Relaxed structures: Si

Films of Si with (10-11) faces were cut to different thicknesses. Hydrogen caps every broken bond. The in-plane lattice was held at the bulk's, and all atoms relaxed.

The (10-11) surface of Si (R-3), 5.8 Å film, hydrogen-capped, relaxed in PBEsol (GPAW):
16
Lattice="5.7292 -0.0003 0 -1.9487 5.3876 0 0 0 20.7059" pbc="T T F"
H 2.021 5.271 6.58
H -0.174 4.254 7.357
H 1.604 1.291 7.557
Si 2.574 5.25 7.978
Si -0.84 5.371 8.124
Si 4.054 1.729 9.353
Si 2.349 3.367 9.37
Si 0.241 2.796 10.263
Si -0.473 5.037 10.443
Si 3.147 4.466 11.336
Si 3.392 0.716 11.353
Si 0.608 2.462 12.582
Si 2.923 2.583 12.728
H 0.112 1.154 13.149
H -0.059 3.579 13.349
H 3.475 2.562 14.126

The (10-11) surface of Si (R-3), 10.4 Å film, hydrogen-capped, relaxed in PBEsol (GPAW):
24
Lattice="5.7292 -0.0003 0 -1.9487 5.3876 0 0 0 25.3176" pbc="T T F"
H 2.016 5.257 6.575
H -0.17 4.251 7.36
H 1.604 1.291 7.538
Si 2.575 5.24 7.972
Si -0.84 5.375 8.114
Si 4.042 1.71 9.357
Si 2.352 3.36 9.372
Si 0.223 2.81 10.234
Si -0.482 5.052 10.439
Si 3.381 0.715 11.379
Si 3.145 4.471 11.35
Si 0.601 2.465 12.551
Si 2.947 2.592 12.767
Si 0.167 4.341 13.938
Si 0.403 0.585 13.967
Si 4.031 0.005 14.878
Si 3.326 2.246 15.084
Si 1.196 1.696 15.945
Si -0.494 3.347 15.96
Si 2.44 5.069 17.203
Si -0.975 5.205 17.346
H 1.944 3.765 17.78
H 3.718 0.805 17.958
H -0.416 5.187 18.742

The (10-11) surface of Si (R-3), 15.0 Å film, hydrogen-capped, relaxed in PBEsol (GPAW):
32
Lattice="5.7292 -0.0003 0 -1.9487 5.3876 0 0 0 29.9292" pbc="T T F"
H 2.018 5.258 6.57
H -0.168 4.248 7.352
H 1.609 1.288 7.533
Si 2.578 5.239 7.966
Si -0.837 5.372 8.109
Si 4.045 1.709 9.353
Si 2.355 3.359 9.365
Si 0.227 2.806 10.228
Si -0.478 5.048 10.434
Si 3.148 4.473 11.342
Si 3.383 0.716 11.375
Si 0.607 2.456 12.545
Si 2.951 2.596 12.761
Si 0.154 4.322 13.943
Si 0.406 0.58 13.969
Si 4.012 0.02 14.847
Si 3.317 2.26 15.082
Si 1.194 1.7 15.96
Si -0.503 3.346 15.987
Si 2.43 5.072 17.169
Si -0.955 5.211 17.384
Si 3.946 1.564 18.554
Si 2.232 3.195 18.587
Si 0.129 2.62 19.495
Si -0.576 4.861 19.701
Si 3.284 0.571 20.576
Si 3.025 4.308 20.564
Si 0.488 2.296 21.821
Si 2.803 2.428 21.963
H -0.009 0.992 22.396
H -0.18 3.42 22.577
H 3.362 2.409 23.359

The (10-11) surface of Si (R-3), 19.6 Å film, hydrogen-capped, relaxed in PBEsol (GPAW):
40
Lattice="5.7292 -0.0003 0 -1.9487 5.3876 0 0 0 34.5409" pbc="T T F"
H 2.029 5.235 6.575
H -0.156 4.231 7.35
H 1.616 1.27 7.537
Si 2.589 5.215 7.971
Si -0.826 5.351 8.11
Si 4.054 1.68 9.362
Si 2.367 3.334 9.37
Si 0.239 2.78 10.229
Si -0.468 5.026 10.434
Si 3.162 4.45 11.345
Si 3.389 0.686 11.387
Si 0.618 2.441 12.546
Si 2.963 2.575 12.763
Si 0.164 4.309 13.939
Si 0.413 0.567 13.969
Si 4.022 0.003 14.841
Si 3.322 2.256 15.084
Si 1.202 1.694 15.955
Si -0.5 3.337 15.993
Si 2.435 5.066 17.161
Si -0.951 5.213 17.38
Si 3.932 1.554 18.548
Si 2.23 3.197 18.586
Si 0.111 2.635 19.457
Si -0.59 4.888 19.7
Si 3.268 0.582 20.602
Si 3.019 4.324 20.572
Si 0.47 2.316 21.778
Si 2.815 2.45 21.995
Si 0.271 0.441 23.196
Si 0.043 4.205 23.154
Si 1.952 5.253 24.106
Si 3.193 2.111 24.311
Si 1.065 1.557 25.171
Si -0.622 3.211 25.179
Si 2.309 4.928 26.431
Si -1.105 5.064 26.57
H 1.816 3.621 27.003
H 3.588 0.66 27.191
H -0.546 5.044 27.966
